Relaxed structures: PbHfO3

The amount of Sb in PbHfO3 was varied, by putting it in place of one Pb atom in cells of 40 and 20 atoms. In each cell the atoms and the lattice relaxed.

PbHfO3 (P21/m), relaxed in HISS:
{"group": "P2_1/m", "cell": {"a": 5.37, "b": 3.435, "c": 8.265, "beta": 102.4}, "sites": [["Hf", "2e", 0.2293, 0.75, 0.9179], ["O", "2e", 0.0408, 0.75, 0.113], ["O", "2e", 0.0628, 0.75, 0.6532], ["O", "2e", 0.4405, 0.25, 0.8849], ["Pb", "2e", 0.2148, 0.75, 0.391]]}

Sb substituting for Pb in PbHfO3 (P21/m), 12.5% Sb, spin-polarized, relaxed in r2SCAN:
40
Lattice="-5.362 6.8253 -0.0807 -5.362 -6.8253 -0.0807 3.6831 0 8.1344" pbc="T T T"
Hf -6.751 -2.549 0.531
Hf -1.389 0.842 0.612
Hf -6.717 0.855 0.607
Hf -6.717 4.264 0.607
O -7.942 -0.862 0.838
O -5.343 -0.89 0.833
O -7.912 2.559 0.824
O -5.304 2.559 0.827
O -2.573 2.559 0.834
O -5.343 6.009 0.833
O -5.307 -4.266 0.926
O -2.58 -0.844 0.919
O -6.417 -2.712 2.721
O -6.29 0.837 2.708
O -0.928 -2.543 2.789
O -1.055 1.006 2.801
Sb -5.164 -4.266 3.082
Pb -4.803 -0.899 3.113
Pb -4.764 2.559 3.078
Pb 0.559 -0.807 3.194
Pb -2.183 -2.596 4.848
Pb -7.545 0.89 4.767
Pb -2.333 0.823 4.977
Pb -2.333 4.296 4.977
O -6.075 -0.852 5.185
O -5.985 2.559 5.182
O -0.682 2.559 5.156
O -0.713 -0.854 5.266
O -4.443 -2.537 7.034
O -1.681 -5.922 7.143
O -1.681 -2.61 7.143
O -4.426 0.845 7.069
O 0.919 0.831 7.115
O -1.68 0.864 7.149
O -1.68 4.255 7.149
O 0.936 -2.551 7.15
Hf -5.655 -0.835 7.306
Hf -0.27 -4.266 7.411
Hf -0.293 -0.871 7.387
Hf -0.276 2.559 7.369

Sb substituting for Pb in PbHfO3 (P21/m), 12.5% Sb, spin-polarized, relaxed in PBEsol:
40
Lattice="-5.3341 6.7993 -0.0748 -5.3341 -6.7993 -0.0748 3.6555 0 8.0986" pbc="T T T"
Hf -6.715 -2.539 0.535
Hf -1.381 0.839 0.61
Hf -6.684 0.852 0.606
Hf -6.684 4.248 0.606
O -7.912 -0.859 0.849
O -5.321 -0.883 0.838
O -7.885 2.55 0.839
O -5.285 2.55 0.83
O -2.57 2.55 0.848
O -5.321 5.983 0.838
O -5.287 -4.25 0.924
O -2.578 -0.841 0.923
O -6.39 -2.692 2.721
O -6.275 0.834 2.708
O -0.94 -2.534 2.783
O -1.056 0.992 2.796
Sb -5.121 -4.25 3.086
Pb -4.777 -0.891 3.119
Pb -4.74 2.55 3.086
Pb 0.557 -0.808 3.194
Pb -7.526 0.887 4.747
Pb -2.192 -2.587 4.822
Pb -2.328 0.819 4.944
Pb -2.328 4.281 4.944
O -0.679 2.55 5.141
O -0.71 -0.851 5.239
O -6.045 -0.849 5.164
O -5.957 2.55 5.164
O -4.415 -2.53 7.001
O -4.397 0.842 7.034
O -1.671 -5.904 7.115
O -1.671 -2.595 7.115
O 0.937 -2.542 7.109
O 0.919 0.83 7.076
O -1.67 0.859 7.122
O -1.67 4.241 7.122
Hf -5.632 -0.833 7.287
Hf -0.28 2.55 7.346
Hf -0.273 -4.25 7.383
Hf -0.298 -0.867 7.362

Sb substituting for Pb in PbHfO3 (P21/m), 25% Sb, relaxed in r2SCAN:
20
Lattice="-5.362 3.3902 -0.1197 -5.362 -3.3902 -0.1197 3.7411 0 8.0865" pbc="T T T"
Hf -6.721 0.858 0.514
Hf -1.359 0.838 0.633
O -7.935 -0.848 0.728
O -5.299 -0.848 0.828
O -5.324 2.543 0.809
O -2.55 -0.848 0.884
O -6.353 0.702 2.669
O -0.991 0.993 2.789
Sb -5.109 -0.848 3.058
Pb -4.706 2.543 3.094
Pb -2.348 -2.488 4.873
Pb -2.348 0.793 4.873
O -5.893 -0.848 4.995
O -0.571 -0.848 5.197
O -4.346 0.851 6.933
O -1.61 -2.551 7.043
O -1.61 0.855 7.043
O 1.016 0.844 7.053
Hf -5.571 -0.848 7.171
Hf -0.203 -0.848 7.283

Sb substituting for Pb in PbHfO3 (P21/m), 25% Sb, relaxed in PBEsol:
20
Lattice="-5.3305 3.3784 -0.1115 -5.3305 -3.3784 -0.1115 3.7074 0 8.0565" pbc="T T T"
Hf -6.684 0.855 0.52
Hf -1.353 0.835 0.631
O -7.9 -0.845 0.745
O -5.271 -0.845 0.837
O -5.298 2.534 0.817
O -2.55 -0.845 0.892
O -6.329 0.708 2.671
O -0.999 0.981 2.783
Sb -5.061 -0.845 3.062
Pb -4.675 2.534 3.097
Pb -2.339 -2.483 4.847
Pb -2.339 0.794 4.847
O -5.875 -0.845 4.994
O -0.585 -0.845 5.177
O -4.32 0.848 6.909
O -1.604 -2.539 7.027
O 1.01 0.842 7.021
O -1.604 0.85 7.027
Hf -5.549 -0.845 7.163
Hf -0.212 -0.845 7.267
